Relaxed structures: Zn3Ge3P4Cl4

In Zn3Ge3P4Cl4, every Cl atom was replaced by F, Br or I. Each began in the structure of Zn3Ge3P4Cl4, and the atoms and the lattice relaxed within its symmetry.

Zn3Ge3P4Br4 (Imm2), held on the lattice of Zn3Ge3P4Cl4, relaxed in PBE (VASP):
{"group": "Imm2", "cell": {"a": 7.558, "b": 8.105, "c": 10.293}, "sites": [["Br", "4d", 0, 0.1886, 0.4126], ["Br", "4d", 0, 0.2643, 0.8363], ["Ge", "2a", 0, 0, 0.6251], ["Ge", "4c", 0.1602, 0.5, 0.3852], ["P", "4c", 0.176, 0.5, 0.1538], ["P", "4c", 0.2133, 0, 0.0891], ["Zn", "2b", 0, 0.5, 0.6776], ["Zn", "4d", 0, 0.2329, 0.0967]]}
